Relaxed structures: La2PdIn2

Films of La2PdIn2 were cut with (001), (010) or (110) faces. Each has the bulk's composition, and bare surfaces. Indices refer to the conventional cell of the ordered crystal (C2/m). The in-plane lattice was held at the bulk's, and all atoms relaxed.

La2PdIn2 (C2/m), relaxed in r2SCAN:
{"group": "C2/m", "cell": {"a": 12.42, "b": 4.084, "c": 13.016, "beta": 118.38}, "sites": [["In", "4i", 0.0235, 0.5, 0.8918], ["In", "4i", 0.1213, 0.5, 0.5926], ["La", "4i", 0.0739, 0, 0.3536], ["La", "4i", 0.2061, 0, 0.1183], ["Pd", "4i", 0.22, 0.5, 0.2947]]}

La2PdIn2 (C2/m), relaxed in PBEsol:
{"group": "C2/m", "cell": {"a": 12.315, "b": 3.988, "c": 12.832, "beta": 117.98}, "sites": [["In", "4i", 0.0226, 0.5, 0.8911], ["In", "4i", 0.1196, 0.5, 0.5943], ["La", "4i", 0.0766, 0, 0.3558], ["La", "4i", 0.2078, 0, 0.1169], ["Pd", "4i", 0.2194, 0.5, 0.2942]]}

The (001) surface of La2PdIn2 (C2/m), 11.3 Å film, relaxed in r2SCAN:
10
Lattice="6.537 -0.0301 0 -1.2581 3.8858 0 0 0 22.1958" pbc="T T F"
In 3.701 1.198 6.476
La 0.596 2.339 7.141
Pd 4.445 3.586 7.726
La 4.266 1.381 9.794
In 1.013 0.328 9.853
In 4.523 3.611 12.343
La 1.27 2.558 12.401
Pd 1.091 0.353 14.47
La 4.94 1.599 15.054
In 1.835 2.741 15.72

The (001) surface of La2PdIn2 (C2/m), 11.3 Å film, relaxed in PBEsol:
10
Lattice="6.4722 -0.0003 0 -1.2284 3.794 0 0 0 22.1958" pbc="T T F"
In 3.616 1.171 6.513
La 0.553 2.275 7.192
Pd 4.393 3.518 7.767
La 4.179 1.353 9.819
In 0.974 0.315 9.867
In 4.525 3.561 12.329
La 1.319 2.523 12.377
Pd 1.106 0.358 14.429
La 4.945 1.601 15.004
In 1.883 2.705 15.683

The (010) surface of La2PdIn2 (C2/m), 8.0 Å film, relaxed in r2SCAN:
40
Lattice="13.0183 -0.0246 0 -5.8849 10.9371 0 0 0 18.9812" pbc="T T F"
In 7.925 0.462 5.968
In -0.791 10.451 5.968
La 10.018 2.948 6.332
La 6.162 3.258 6.345
La 0.972 7.654 6.345
La -2.884 7.965 6.332
Pd 3.35 1.539 6.678
Pd 3.783 9.373 6.678
In 11.454 0.308 7.64
In -4.321 10.605 7.64
In 3.135 4.027 7.762
In 3.999 6.886 7.762
In 8.544 5.362 8.112
In -1.411 5.551 8.112
Pd 7.63 2.346 8.388
Pd -0.497 8.567 8.388
La 0.357 2.652 8.791
La 6.776 8.261 8.791
La 4.472 0.856 8.98
La 2.662 10.056 8.98
La 5.604 4.588 10.002
La 1.529 6.325 10.002
La 9.719 2.792 10.19
La -2.585 8.12 10.19
Pd 2.445 3.098 10.593
Pd 4.688 7.814 10.593
In 1.532 0.082 10.869
In 5.602 10.83 10.869
In 6.941 1.417 11.219
In 0.192 9.495 11.219
In -1.378 5.136 11.341
In 8.511 5.776 11.341
Pd 6.726 3.905 12.304
Pd 0.408 7.008 12.304
La 3.914 2.186 12.636
La 0.058 2.496 12.65
La 7.075 8.416 12.65
La 3.219 8.727 12.636
In 2.151 4.982 13.013
In 4.982 5.931 13.013

The (010) surface of La2PdIn2 (C2/m), 8.0 Å film, relaxed in PBEsol:
40
Lattice="12.8308 0.0013 0 -5.7786 10.8748 0 0 0 18.9812" pbc="T T F"
In 7.809 0.607 6.179
In -0.757 10.27 6.179
La 9.751 3.227 6.402
La 5.938 3.395 6.407
La 1.114 7.481 6.407
La -2.699 7.649 6.402
Pd 3.532 1.691 6.771
Pd 3.52 9.185 6.771
In 2.782 4.166 7.598
In 4.27 6.71 7.598
In 10.827 0.488 7.673
In -3.775 10.388 7.673
In -1.215 5.381 8.208
In 8.268 5.495 8.208
Pd 7.51 2.453 8.445
Pd -0.458 8.423 8.445
La 0.404 2.358 8.693
La 6.649 8.518 8.693
La 4.629 0.923 9.092
La 2.423 9.953 9.092
La 5.312 4.516 9.889
La 1.74 6.36 9.889
La 9.538 3.081 10.288
La -2.486 7.795 10.288
Pd 2.432 2.986 10.536
Pd 4.62 7.89 10.536
In 11.157 0.058 10.773
In -4.105 10.818 10.773
In -0.886 4.951 11.308
In 7.938 5.925 11.308
In 7.159 1.272 11.383
In -0.107 9.604 11.383
Pd 6.409 3.747 12.21
Pd 0.643 7.129 12.21
La 4.003 2.043 12.574
La 0.19 2.211 12.58
La 6.862 8.665 12.58
La 3.049 8.833 12.574
In 2.133 4.832 12.802
In 4.919 6.044 12.802

The (110) surface of La2PdIn2 (C2/m), 11.2 Å film, relaxed in r2SCAN:
30
Lattice="6.537 0.026 0 -0.7028 11.6118 0 0 0 23.6577" pbc="T T F"
La 1.084 4.374 6.668
La 4.788 1.384 7.077
In 4.334 4.574 7.316
Pd 0.54 7.927 7.462
In 1.528 1.083 8
In 5.558 10.154 8.23
In 2.654 6.556 8.478
Pd 6.208 3.17 8.822
La 2.221 9.809 9.045
La 5.845 6.946 9.639
La 2.492 3.454 10.199
La 5.975 0.662 10.779
Pd 2.067 7.452 10.987
In 5.716 3.938 11.354
In 2.763 0.333 11.808
In 0.248 9.433 11.85
In 3.832 5.854 12.303
Pd 0.944 2.315 12.67
La 3.573 9.13 12.879
La 0.519 6.312 13.459
La 3.703 2.846 14.019
La 0.088 11.569 14.613
Pd 3.34 6.622 14.835
In 0.357 3.21 15.179
In 3.288 11.25 15.427
In 1.483 8.683 15.658
Pd 2.471 1.839 16.195
In 5.214 5.218 16.341
La 4.76 8.409 16.581
La 1.928 5.392 16.99

The (110) surface of La2PdIn2 (C2/m), 11.2 Å film, relaxed in PBEsol:
30
Lattice="6.4722 -0.0011 0 -0.7435 11.482 0 0 0 23.6577" pbc="T T F"
La 1.065 4.326 6.748
La 4.752 1.284 7.257
In 4.277 4.449 7.372
Pd 0.485 7.773 7.514
In 1.518 1.043 8.179
In 5.422 9.922 8.393
In 2.683 6.533 8.452
Pd 6.161 3.113 8.885
La 2.134 9.681 9.113
La 5.798 6.766 9.689
La 2.434 3.474 10.239
La 5.887 0.603 10.866
Pd 2.002 7.316 10.97
In 5.601 3.826 11.384
In 2.701 0.355 11.76
In 0.241 9.288 11.898
In 3.812 5.816 12.274
Pd 0.939 2.326 12.688
La 3.527 9.039 12.791
La 0.507 6.168 13.419
La 3.616 2.876 13.969
La 0.064 11.443 14.545
Pd 3.253 6.529 14.773
In 0.259 3.109 15.205
In 3.248 11.201 15.265
In 1.424 8.6 15.479
Pd 2.457 1.869 16.143
In 5.136 5.192 16.286
La 4.662 8.357 16.401
La 1.876 5.317 16.91
